Relaxed structures: InGaAl2O6

In InGaAl2O6, one Ga atom in 4 was replaced by Si, Sc or Sn. All runs used one cell of 40 atoms, in which the atoms and the lattice relaxed.

Si substituting for Ga in InGaAl2O6 (R3), 1 in 4, relaxed in PBE (Quantum ESPRESSO):
{"group": "R3", "cell": {"a": 10.123, "c": 13.601}, "sites": [["Al", "3a", 0, 0, 0.6506], ["Al", "3a", 0, 0, 0.8566], ["Al", "9b", 0.0095, 0.5016, 0.8604], ["Al", "9b", 0.1654, 0.8272, 0.9839], ["Ga", "9b", 0.0025, 0.4982, 0.3528], ["In", "3a", 0, 0, 0.1133], ["In", "9b", 0.0059, 0.5067, 0.137], ["O", "9b", 0.0005, 0.1521, 0.2548], ["O", "9b", 0.0006, 0.6748, 0.5872], ["O", "9b", 0.0151, 0.3708, 0.7532], ["O", "9b", 0.0162, 0.8685, 0.7511], ["O", "9b", 0.0207, 0.8031, 0.085], ["O", "9b", 0.1612, 0.137, 0.4026], ["O", "9b", 0.1629, 0.4934, 0.255], ["O", "9b", 0.1676, 0.4988, 0.591], ["Si", "3a", 0, 0, 0.3378]]}

Sc substituting for Ga in InGaAl2O6 (R3), 1 in 4, relaxed in PBE (Quantum ESPRESSO):
{"group": "R3", "cell": {"a": 10.194, "c": 13.603}, "sites": [["Al", "3a", 0, 0, 0.6482], ["Al", "3a", 0, 0, 0.8547], ["Al", "9b", 0.0001, 0.5005, 0.855], ["Al", "9b", 0.0032, 0.5008, 0.6482], ["Ga", "9b", 0.0009, 0.501, 0.3521], ["In", "3a", 0, 0, 0.1355], ["In", "9b", 0.167, 0.3347, 0.4721], ["O", "9b", 0.0008, 0.6699, 0.5877], ["O", "9b", 0.0018, 0.1681, 0.2517], ["O", "9b", 0.0023, 0.1716, 0.5867], ["O", "9b", 0.0155, 0.3669, 0.7474], ["O", "9b", 0.0156, 0.8679, 0.7488], ["O", "9b", 0.0174, 0.8186, 0.0815], ["O", "9b", 0.1675, 0.0054, 0.9196], ["O", "9b", 0.1787, 0.7039, 0.0861], ["Sc", "3a", 0, 0, 0.3511]]}

Sn substituting for Ga in InGaAl2O6 (R3), 1 in 4, relaxed in PBE (Quantum ESPRESSO):
{"group": "R3", "cell": {"a": 10.27, "c": 13.651}, "sites": [["Al", "3a", 0, 0, 0.6483], ["Al", "3a", 0, 0, 0.8543], ["Al", "9b", 0.0077, 0.5046, 0.6482], ["Al", "9b", 0.1653, 0.8316, 0.1895], ["Ga", "9b", 0.0028, 0.5013, 0.3532], ["In", "3a", 0, 0, 0.1281], ["In", "9b", 0.1665, 0.3376, 0.4727], ["O", "9b", 0.0008, 0.1704, 0.5865], ["O", "9b", 0.0018, 0.6706, 0.5875], ["O", "9b", 0.0164, 0.8695, 0.7489], ["O", "9b", 0.0165, 0.3693, 0.7479], ["O", "9b", 0.0167, 0.816, 0.082], ["O", "9b", 0.1653, 0.4985, 0.9183], ["O", "9b", 0.1655, 0.0045, 0.9202], ["O", "9b", 0.1738, 0.7017, 0.0849], ["Sn", "3a", 0, 0, 0.3499]]}
